Relaxed structures: Pb2Cd2ZnSe5

In Pb2Cd2ZnSe5, every Zn atom was replaced by Be, Sn or Hg. Each began in the structure of Pb2Cd2ZnSe5, and the atoms and the lattice relaxed within its symmetry.

Pb2Cd2ZnSe5 (Cm), unstable to distortion according to a learned potential, relaxed in PBEsol (VASP):
{"group": "Cm", "cell": {"a": 13.474, "b": 4.235, "c": 11.822, "beta": 118.28}, "sites": [["Cd", "2a", 0.105, 0.5, 0.4201], ["Cd", "2a", 0.2005, 0, 0.7721], ["Pb", "2a", 0.0167, 0, 0.9917], ["Pb", "2a", 0.3076, 0.5, 0.2074], ["Se", "2a", 0.0849, 0.5, 0.1836], ["Se", "2a", 0.2086, 0, 0.5531], ["Se", "2a", 0.2888, 0.5, 0.9214], ["Se", "2a", 0.3969, 0, 0.3876], ["Se", "2a", 0.4857, 0.5, 0.712], ["Zn", "2a", 0.4052, 0, 0.601]]}

Pb2Cd2ZnSe5 (Cm), unstable to distortion according to a learned potential, relaxed in r2SCAN (VASP):
{"group": "Cm", "cell": {"a": 13.608, "b": 4.257, "c": 11.977, "beta": 118.51}, "sites": [["Cd", "2a", 0.1051, 0.5, 0.4201], ["Cd", "2a", 0.2002, 0, 0.7707], ["Pb", "2a", 0.0164, 0, 0.9921], ["Pb", "2a", 0.3068, 0.5, 0.21], ["Se", "2a", 0.0846, 0.5, 0.1844], ["Se", "2a", 0.2088, 0, 0.5528], ["Se", "2a", 0.2902, 0.5, 0.9197], ["Se", "2a", 0.3971, 0, 0.3886], ["Se", "2a", 0.4859, 0.5, 0.7105], ["Zn", "2a", 0.4049, 0, 0.6011]]}

Pb2Cd2BeSe5 (Cm), unstable to distortion according to a learned potential, relaxed in PBEsol (VASP):
{"group": "Cm", "cell": {"a": 12.981, "b": 4.105, "c": 11.656, "beta": 116.31}, "sites": [["Be", "2a", 0.0983, 0.5, 0.403], ["Cd", "2a", 0.3062, 0.5, 0.2305], ["Cd", "2a", 0.3886, 0, 0.5783], ["Pb", "2a", 0.1813, 0, 0.7818], ["Pb", "2a", 0.4853, 0.5, 0.0181], ["Se", "2a", 0.0289, 0, 0.3065], ["Se", "2a", 0.0983, 0.5, 0.5954], ["Se", "2a", 0.2177, 0, 0.0748], ["Se", "2a", 0.2796, 0.5, 0.4418], ["Se", "2a", 0.4157, 0, 0.8197]]}

Pb2Cd2BeSe5 (Cm), unstable to distortion according to a learned potential, relaxed in r2SCAN (VASP):
{"group": "Cm", "cell": {"a": 13.176, "b": 4.134, "c": 11.804, "beta": 116.8}, "sites": [["Be", "2a", 0.4007, 0, 0.596], ["Cd", "2a", 0.1114, 0.5, 0.4223], ["Cd", "2a", 0.1935, 0, 0.7682], ["Pb", "2a", 0.0138, 0, 0.9829], ["Pb", "2a", 0.3166, 0.5, 0.22], ["Se", "2a", 0.0843, 0.5, 0.1817], ["Se", "2a", 0.2208, 0, 0.5579], ["Se", "2a", 0.2842, 0.5, 0.9233], ["Se", "2a", 0.4024, 0, 0.4049], ["Se", "2a", 0.4723, 0.5, 0.6927]]}

Pb2Cd2SnSe5 (C2/m), unstable to distortion according to a learned potential, relaxed in PBEsol (VASP):
{"group": "C2/m", "cell": {"a": 13.802, "b": 4.174, "c": 10.185, "beta": 119.51}, "sites": [["Cd", "4i", 0.1014, 0, 0.4082], ["Pb", "4i", 0.2036, 0.5, 0.7969], ["Se", "2d", 0, 0.5, 0.5], ["Se", "4i", 0.0903, 0, 0.8855], ["Se", "4i", 0.1943, 0.5, 0.3163], ["Sn", "2b", 0, 0.5, 0]]}

Pb2Cd2SnSe5 (C2/m), unstable to distortion according to a learned potential, relaxed in r2SCAN (VASP):
{"group": "C2/m", "cell": {"a": 13.961, "b": 4.22, "c": 10.327, "beta": 119.66}, "sites": [["Cd", "4i", 0.1021, 0, 0.4067], ["Pb", "4i", 0.2015, 0.5, 0.7956], ["Se", "2d", 0, 0.5, 0.5], ["Se", "4i", 0.0895, 0, 0.8851], ["Se", "4i", 0.1956, 0.5, 0.3164], ["Sn", "2b", 0, 0.5, 0]]}

Pb2Cd2HgSe5 (Cm), unstable to distortion according to a learned potential, relaxed in PBEsol (VASP):
{"group": "Cm", "cell": {"a": 14.026, "b": 4.359, "c": 11.977, "beta": 120.57}, "sites": [["Cd", "2a", 0.2913, 0.5, 0.2254], ["Cd", "2a", 0.4034, 0, 0.5829], ["Hg", "2a", 0.0931, 0.5, 0.3945], ["Pb", "2a", 0.2052, 0, 0.8057], ["Pb", "2a", 0.4804, 0.5, 0.9975], ["Se", "2a", 0.1095, 0.5, 0.6309], ["Se", "2a", 0.2042, 0, 0.0813], ["Se", "2a", 0.3036, 0.5, 0.4531], ["Se", "2a", 0.4139, 0, 0.8121], ["Se", "2a", 0.4954, 0.5, 0.2664]]}

Pb2Cd2HgSe5 (Cm), unstable to distortion according to a learned potential, relaxed in r2SCAN (VASP):
{"group": "Cm", "cell": {"a": 14.103, "b": 4.385, "c": 12.147, "beta": 120.46}, "sites": [["Cd", "2a", 0.2911, 0.5, 0.2269], ["Cd", "2a", 0.4034, 0, 0.5836], ["Hg", "2a", 0.0929, 0.5, 0.393], ["Pb", "2a", 0.2048, 0, 0.8024], ["Pb", "2a", 0.4802, 0.5, 0.9971], ["Se", "2a", 0.11, 0.5, 0.6301], ["Se", "2a", 0.2032, 0, 0.0838], ["Se", "2a", 0.3045, 0.5, 0.4541], ["Se", "2a", 0.4146, 0, 0.8119], ["Se", "2a", 0.4953, 0.5, 0.2672]]}

Pb2Cd2SnSe5 (Cm), held on the lattice of Pb2Cd2ZnSe5, relaxed in HSE06 (VASP):
{"group": "Cm", "cell": {"a": 13.788, "b": 4.283, "c": 11.964, "beta": 119.07}, "sites": [["Cd", "2a", 0.0916, 0.5, 0.4226], ["Cd", "2a", 0.2083, 0, 0.7838], ["Pb", "2a", 0.0367, 0, 0.0259], ["Pb", "2a", 0.2795, 0.5, 0.1589], ["Se", "2a", 0.004, 0, 0.7585], ["Se", "2a", 0.0808, 0.5, 0.1972], ["Se", "2a", 0.2001, 0, 0.5576], ["Se", "2a", 0.3082, 0.5, 0.9172], ["Se", "2a", 0.3736, 0, 0.3322], ["Sn", "2a", 0.4172, 0, 0.5961]]}

Pb2Cd2SnSe5 (Cm), held on the lattice of Pb2Cd2ZnSe5, relaxed in PBEsol (VASP):
{"group": "Cm", "cell": {"a": 13.474, "b": 4.235, "c": 11.823, "beta": 118.28}, "sites": [["Cd", "2a", 0.0905, 0.5, 0.4256], ["Cd", "2a", 0.2088, 0, 0.7829], ["Pb", "2a", 0.0425, 0, 0.0276], ["Pb", "2a", 0.278, 0.5, 0.1549], ["Se", "2a", 0.0018, 0, 0.7592], ["Se", "2a", 0.0741, 0.5, 0.196], ["Se", "2a", 0.203, 0, 0.5573], ["Se", "2a", 0.3088, 0.5, 0.9172], ["Se", "2a", 0.3695, 0, 0.334], ["Sn", "2a", 0.4229, 0, 0.5952]]}

Pb2Cd2SnSe5 (Cm), held on the lattice of Pb2Cd2ZnSe5, relaxed in r2SCAN (VASP):
{"group": "Cm", "cell": {"a": 13.606, "b": 4.257, "c": 11.978, "beta": 118.51}, "sites": [["Cd", "2a", 0.0919, 0.5, 0.4235], ["Cd", "2a", 0.2079, 0, 0.7811], ["Pb", "2a", 0.0375, 0, 0.0256], ["Pb", "2a", 0.2798, 0.5, 0.159], ["Se", "2a", 0.002, 0, 0.7594], ["Se", "2a", 0.0768, 0.5, 0.1964], ["Se", "2a", 0.2035, 0, 0.5572], ["Se", "2a", 0.306, 0.5, 0.9161], ["Se", "2a", 0.3717, 0, 0.3345], ["Sn", "2a", 0.4229, 0, 0.5972]]}
